Mn2VCo4Ga (Amm2)

Mn2VCo4Ga was built from Mn3Co4Ga (I4/mmm) by replacing 33.3% of the Mn by V in an ordered pattern.

VASP relaxed the cell in r2SCAN, with PBE PAW potentials (V_sv, Mn_pv, Co, Ga_d), a 500 eV cutoff, Gaussian smearing of 0.1 eV. A copy was also relaxed with PBEsol (VASP) and the machine-learned potential SevenNet-l3i5.

Computing times, on virtual CPUs of a shared Intel Xeon server
Method | k-points | One run
r2SCAN (VASP) | 6×5×6 | 11 min on 16 CPUs
PBEsol (VASP) | 6×5×6 | 2.8 min on 16 CPUs
SevenNet-l3i5 | n/a | 1.2 s on 1 CPU
One run is the wall time to compute the 16-atom cell from scratch, at fixed geometry with those k-points, plus any analysis of its bands, orbitals and charges, which differs between methods.

r2SCAN tends to overstate a metal's moments. The formation energy's elemental references include antiferromagnetic fcc Mn. The density of states is a broadened average over interpolated bands, and can be 20% or more from the value at the Fermi level itself. The spins were started parallel, and another order may lie lower.

The crystal is orthorhombic (Amm2). Its primitive cell in POSCAR format:
Mn2VCo4Ga
1.0
4.0774 4.0774 0
4.048 -4.048 0
-2.0387 -2.0387 -5.702
V Mn Co Ga
2 4 8 2
Direct
0.0005 0 0.001
0.2478 0.5 0.4956
0.5009 0.5 0.0018
0.7465 0 0.493
0.7514 0.5 0.5028
0.2533 0 0.5066
0.6249 0.2478 0.7477
0.1228 0.7522 0.7477
0.8835 0.2504 0.2529
0.3694 0.7496 0.2529
0.1228 0.2478 0.7477
0.6249 0.7522 0.7477
0.3694 0.2504 0.2529
0.8835 0.7496 0.2529
0.5005 0 0.001
0.9979 0.5 0.9958

At 0 K, SevenNet-l3i5 finds it unstable against strain. Its r2SCAN energy of mixing from Mn3Co4Ga and V3Co4Ga in the I4/mmm structure is −67 meV/atom.

Property | Method and value
Formation energy (eV/atom) | PBEsol gives −0.173, SevenNet-l3i5 gives −0.169
Spin moment per atom (μB) | PBEsol gives 1.24
Volume per atom (Å³) | PBEsol gives 11.32, SevenNet-l3i5 gives 11.50
Density of states within 0.4 eV of E_F (states/eV per atom) | PBEsol gives 0.64